Relaxed structures: BaSnZnSb2

In BaSnZnSb2, every Ba atom was replaced by Ca or Sr. Each began in the structure of BaSnZnSb2, and the atoms and the lattice relaxed within its symmetry.

BaSnZnSb2 (Cmc21), relaxed in vdW-DF3-opt2 (Quantum ESPRESSO):
{"group": "Cmc2_1", "cell": {"a": 4.782, "b": 17.608, "c": 7.329}, "sites": [["Ba", "4a", 0, 0.1875, 0.4984], ["Sb", "4a", 0, 0.1691, 0.0105], ["Sb", "4a", 0, 0.454, 0.98], ["Sn", "4a", 0, 0.0252, 0.7958], ["Zn", "4a", 0, 0.3963, 0.6215]]}

CaSnZnSb2 (Cmc21), relaxed in HSE06 (our DFT code):
{"group": "Cmc2_1", "cell": {"a": 4.695, "b": 16.752, "c": 7.128}, "sites": [["Ca", "4a", 0, 0.1932, 0.4754], ["Sb", "4a", 0, 0.1754, 0.0092], ["Sb", "4a", 0, 0.439, 0.011], ["Sn", "4a", 0, 0.0283, 0.785], ["Zn", "4a", 0, 0.3999, 0.6255]]}

CaSnZnSb2 (Cmc21), relaxed in HSE03 (our DFT code):
{"group": "Cmc2_1", "cell": {"a": 4.701, "b": 16.75, "c": 7.142}, "sites": [["Ca", "4a", 0, 0.1927, 0.4756], ["Sb", "4a", 0, 0.1759, 0.0093], ["Sb", "4a", 0, 0.4395, 0.0099], ["Sn", "4a", 0, 0.0282, 0.786], ["Zn", "4a", 0, 0.3994, 0.6254]]}

SrSnZnSb2 (Cmc21), relaxed in vdW-DF3-opt2 (Quantum ESPRESSO):
{"group": "Cmc2_1", "cell": {"a": 4.769, "b": 17.025, "c": 7.15}, "sites": [["Sb", "4a", 0, 0.1739, 0.0072], ["Sb", "4a", 0, 0.4477, 0.9916], ["Sn", "4a", 0, 0.0243, 0.7939], ["Sr", "4a", 0, 0.1895, 0.4928], ["Zn", "4a", 0, 0.3954, 0.6206]]}

SrSnZnSb2 (Cmc21), relaxed in HSE06 (our DFT code):
{"group": "Cmc2_1", "cell": {"a": 4.747, "b": 17.235, "c": 7.273}, "sites": [["Sb", "4a", 0, 0.1723, 0.0112], ["Sb", "4a", 0, 0.4489, 0.9834], ["Sn", "4a", 0, 0.0251, 0.7961], ["Sr", "4a", 0, 0.1893, 0.4969], ["Zn", "4a", 0, 0.3978, 0.6186]]}

SrSnZnSb2 (Cmc21), relaxed in HSE03 (our DFT code):
{"group": "Cmc2_1", "cell": {"a": 4.752, "b": 17.25, "c": 7.272}, "sites": [["Sb", "4a", 0, 0.1723, 0.0106], ["Sb", "4a", 0, 0.4489, 0.9848], ["Sn", "4a", 0, 0.0251, 0.7955], ["Sr", "4a", 0, 0.1893, 0.4961], ["Zn", "4a", 0, 0.3976, 0.6192]]}

SrSnZnSb2 (Cmc21), held on the lattice of BaSnZnSb2, relaxed in PBEsol (our DFT code) (doubtful: the k-mesh, or the interpolation on it, may be too coarse):
{"group": "Cmc2_1", "cell": {"a": 4.762, "b": 17.405, "c": 7.247}, "sites": [["Sb", "4a", 0, 0.1706, 0.0113], ["Sb", "4a", 0, 0.4491, 0.9865], ["Sn", "4a", 0, 0.0245, 0.7924], ["Sr", "4a", 0, 0.1897, 0.4958], ["Zn", "4a", 0, 0.3984, 0.6201]]}

SrSnZnSb2 (Cmc21), held on the lattice of BaSnZnSb2, relaxed in r2SCAN (our DFT code):
{"group": "Cmc2_1", "cell": {"a": 4.757, "b": 17.847, "c": 7.491}, "sites": [["Sb", "4a", 0, 0.1739, 0.02], ["Sb", "4a", 0, 0.4538, 0.9667], ["Sn", "4a", 0, 0.0327, 0.8011], ["Sr", "4a", 0, 0.1863, 0.4951], ["Zn", "4a", 0, 0.3966, 0.6232]]}

SrSnZnSb2 (Cmc21), held on the lattice of BaSnZnSb2, relaxed in HSE06 (our DFT code):
{"group": "Cmc2_1", "cell": {"a": 4.77, "b": 17.798, "c": 7.447}, "sites": [["Sb", "4a", 0, 0.1718, 0.0157], ["Sb", "4a", 0, 0.451, 0.9741], ["Sn", "4a", 0, 0.0282, 0.8], ["Sr", "4a", 0, 0.1882, 0.4965], ["Zn", "4a", 0, 0.3987, 0.62]]}

SrSnZnSb2 (Cmc21), held on the lattice of BaSnZnSb2, relaxed in HSE03 (our DFT code):
{"group": "Cmc2_1", "cell": {"a": 4.776, "b": 17.813, "c": 7.445}, "sites": [["Sb", "4a", 0, 0.1718, 0.0151], ["Sb", "4a", 0, 0.451, 0.9753], ["Sn", "4a", 0, 0.0282, 0.7994], ["Sr", "4a", 0, 0.1883, 0.496], ["Zn", "4a", 0, 0.3985, 0.6204]]}
